InBiGaAlSb4 (I-4)

This crystal was built from In2GaAlSb4 (I-42m; itself made from InAlSb2 by substitution) by replacing 50% of the In by Bi in an ordered pattern.

We optimised the atoms and lattice with plane-wave r2SCAN in VASP, keeping the symmetry. For comparison we relaxed it with PBEsol (Quantum ESPRESSO), the machine-learned potential PET-MAD-S 1.6 and optB86b-vdW (VASP).

Computing times, on virtual CPUs of a shared Intel Xeon server
Method | k-points | One run
r2SCAN (VASP) | 8×8×8 | not given
r2SCAN (GPAW) | 8×8×8 | 9.6 min on 8 CPUs
PBEsol (Quantum ESPRESSO) | 8×8×8 | not given
optB86b-vdW (VASP) | 8×8×8 | not given
HSE03 (VASP) | 4×4×4 | not given
PET-MAD-S 1.6 | n/a | under 1 s on 1 CPU
One run is the wall time to compute the 8-atom cell from scratch, at fixed geometry with those k-points, plus any analysis of its bands, orbitals and charges, which differs between methods.

Property | Method and value
Formation energy (eV/atom) | r2SCAN gives −0.045, PBEsol gives 0.061, PET-MAD-S 1.6 gives −0.040, optB86b-vdW gives 0.057
Volume per atom (Å³) | r2SCAN gives 34.15, PBEsol gives 33.54, PET-MAD-S 1.6 gives 34.15, optB86b-vdW gives 34.40

It has no band gap in r2SCAN.

At 0 K, local-orbital LDA in the program CP2K finds no imaginary vibration at the zone centre, though PET-MAD-S 1.6 finds almost no stiffness against one strain.

Tetragonal, I-4 (No. 82), with a = 6.416 Å, c = 13.275 Å
Al 2a (0, 0, 0)
Ga 2b (0, 0, 1/2)
Bi 2c (0, 1/2, 1/4)
In 2d (1/2, 0, 1/4)
Sb 8g (0.264, 0.237, 0.1099)

Al has 4 Sb at 2.70 Å; In has 4 Sb at 2.84 Å; Ga has 4 Sb at 2.70 Å.